Relaxed structures: Ag3Al5

In Ag3Al5, every Ag atom was replaced by Ru or Rh. Each began in the structure of Ag3Al5, and the atoms and the lattice relaxed within its symmetry.

Ag3Al5 (P4mm), relaxed in r2SCAN+SOC (our DFT code):
{"group": "P4mm", "cell": {"a": 2.871, "c": 15.788}, "sites": [["Ag", "1a", 0, 0, 0.0007], ["Ag", "1a", 0, 0, 0.2452], ["Ag", "1b", 0.5, 0.5, 0.3835], ["Al", "1a", 0, 0, 0.5053], ["Al", "1a", 0, 0, 0.7516], ["Al", "1b", 0.5, 0.5, 0.1246], ["Al", "1b", 0.5, 0.5, 0.6283], ["Al", "1b", 0.5, 0.5, 0.8752]]}

Ag3Al5 (P4mm), relaxed in MS-B86bl (VASP):
{"group": "P4mm", "cell": {"a": 2.902, "c": 15.619}, "sites": [["Ag", "1a", 0, 0, 0.0032], ["Ag", "1a", 0, 0, 0.2438], ["Ag", "1b", 0.5, 0.5, 0.3819], ["Al", "1a", 0, 0, 0.5009], ["Al", "1a", 0, 0, 0.753], ["Al", "1b", 0.5, 0.5, 0.1257], ["Al", "1b", 0.5, 0.5, 0.6266], ["Al", "1b", 0.5, 0.5, 0.8794]]}

Ru3Al5 (P4mm), relaxed in PBEsol (our DFT code):
{"group": "P4mm", "cell": {"a": 2.847, "c": 14.443}, "sites": [["Al", "1a", 0, 0, 0.4728], ["Al", "1a", 0, 0, 0.769], ["Al", "1b", 0.5, 0.5, 0.1239], ["Al", "1b", 0.5, 0.5, 0.6206], ["Al", "1b", 0.5, 0.5, 0.9129], ["Ru", "1a", 0, 0, 0.0178], ["Ru", "1a", 0, 0, 0.2415], ["Ru", "1b", 0.5, 0.5, 0.3558]]}

Ru3Al5 (P4mm), relaxed in r2SCAN+SOC (our DFT code):
{"group": "P4mm", "cell": {"a": 2.859, "c": 14.339}, "sites": [["Al", "1a", 0, 0, 0.4741], ["Al", "1a", 0, 0, 0.7697], ["Al", "1b", 0.5, 0.5, 0.1228], ["Al", "1b", 0.5, 0.5, 0.6219], ["Al", "1b", 0.5, 0.5, 0.9121], ["Ru", "1a", 0, 0, 0.0168], ["Ru", "1a", 0, 0, 0.2406], ["Ru", "1b", 0.5, 0.5, 0.3564]]}

Ru3Al5 (P4mm), relaxed in MS-B86bl (VASP):
{"group": "P4mm", "cell": {"a": 2.87, "c": 14.447}, "sites": [["Al", "1a", 0, 0, 0.4715], ["Al", "1a", 0, 0, 0.7701], ["Al", "1b", 0.5, 0.5, 0.1238], ["Al", "1b", 0.5, 0.5, 0.6204], ["Al", "1b", 0.5, 0.5, 0.9145], ["Ru", "1a", 0, 0, 0.0184], ["Ru", "1a", 0, 0, 0.2407], ["Ru", "1b", 0.5, 0.5, 0.355]]}

Rh3Al5 (P4mm), relaxed in PBEsol (our DFT code):
{"group": "P4mm", "cell": {"a": 2.847, "c": 14.442}, "sites": [["Al", "1a", 0, 0, 0.4693], ["Al", "1a", 0, 0, 0.7658], ["Al", "1b", 0.5, 0.5, 0.131], ["Al", "1b", 0.5, 0.5, 0.6165], ["Al", "1b", 0.5, 0.5, 0.9114], ["Rh", "1a", 0, 0, 0.019], ["Rh", "1a", 0, 0, 0.2346], ["Rh", "1b", 0.5, 0.5, 0.3667]]}

Rh3Al5 (P4mm), relaxed in r2SCAN+SOC (our DFT code):
{"group": "P4mm", "cell": {"a": 2.852, "c": 14.407}, "sites": [["Al", "1a", 0, 0, 0.4708], ["Al", "1a", 0, 0, 0.7655], ["Al", "1b", 0.5, 0.5, 0.1304], ["Al", "1b", 0.5, 0.5, 0.6169], ["Al", "1b", 0.5, 0.5, 0.9103], ["Rh", "1a", 0, 0, 0.0181], ["Rh", "1a", 0, 0, 0.234], ["Rh", "1b", 0.5, 0.5, 0.3683]]}

Rh3Al5 (P4mm), relaxed in MS-B86bl (VASP):
{"group": "P4mm", "cell": {"a": 2.864, "c": 14.504}, "sites": [["Al", "1a", 0, 0, 0.4685], ["Al", "1a", 0, 0, 0.7662], ["Al", "1b", 0.5, 0.5, 0.131], ["Al", "1b", 0.5, 0.5, 0.6161], ["Al", "1b", 0.5, 0.5, 0.9124], ["Rh", "1a", 0, 0, 0.0195], ["Rh", "1a", 0, 0, 0.2342], ["Rh", "1b", 0.5, 0.5, 0.3664]]}

Rh3Al5 (P4mm), held on the lattice of Ag3Al5, relaxed in r2SCAN (our DFT code):
{"group": "P4mm", "cell": {"a": 2.872, "c": 15.797}, "sites": [["Al", "1a", 0, 0, 0.4558], ["Al", "1a", 0, 0, 0.7679], ["Al", "1b", 0.5, 0.5, 0.1323], ["Al", "1b", 0.5, 0.5, 0.6201], ["Al", "1b", 0.5, 0.5, 0.923], ["Rh", "1a", 0, 0, 0.0237], ["Rh", "1a", 0, 0, 0.2307], ["Rh", "1b", 0.5, 0.5, 0.3608]]}

Rh3Al5 (P4mm), held on the lattice of Ag3Al5, relaxed in PBEsol (our DFT code):
{"group": "P4mm", "cell": {"a": 2.876, "c": 15.61}, "sites": [["Al", "1a", 0, 0, 0.4553], ["Al", "1a", 0, 0, 0.7686], ["Al", "1b", 0.5, 0.5, 0.1334], ["Al", "1b", 0.5, 0.5, 0.6167], ["Al", "1b", 0.5, 0.5, 0.9238], ["Rh", "1a", 0, 0, 0.0249], ["Rh", "1a", 0, 0, 0.232], ["Rh", "1b", 0.5, 0.5, 0.3596]]}

Rh3Al5 (P4mm), held on the lattice of Ag3Al5, relaxed in r2SCAN+SOC (our DFT code):
{"group": "P4mm", "cell": {"a": 2.871, "c": 15.788}, "sites": [["Al", "1a", 0, 0, 0.456], ["Al", "1a", 0, 0, 0.768], ["Al", "1b", 0.5, 0.5, 0.1322], ["Al", "1b", 0.5, 0.5, 0.6202], ["Al", "1b", 0.5, 0.5, 0.9228], ["Rh", "1a", 0, 0, 0.0236], ["Rh", "1a", 0, 0, 0.2307], ["Rh", "1b", 0.5, 0.5, 0.3608]]}

Rh3Al5 (P4mm), held on the lattice of Ag3Al5, relaxed in MS-B86bl (VASP):
{"group": "P4mm", "cell": {"a": 2.903, "c": 15.615}, "sites": [["Al", "1a", 0, 0, 0.4546], ["Al", "1a", 0, 0, 0.7689], ["Al", "1b", 0.5, 0.5, 0.1336], ["Al", "1b", 0.5, 0.5, 0.6153], ["Al", "1b", 0.5, 0.5, 0.9251], ["Rh", "1a", 0, 0, 0.0257], ["Rh", "1a", 0, 0, 0.2316], ["Rh", "1b", 0.5, 0.5, 0.3595]]}
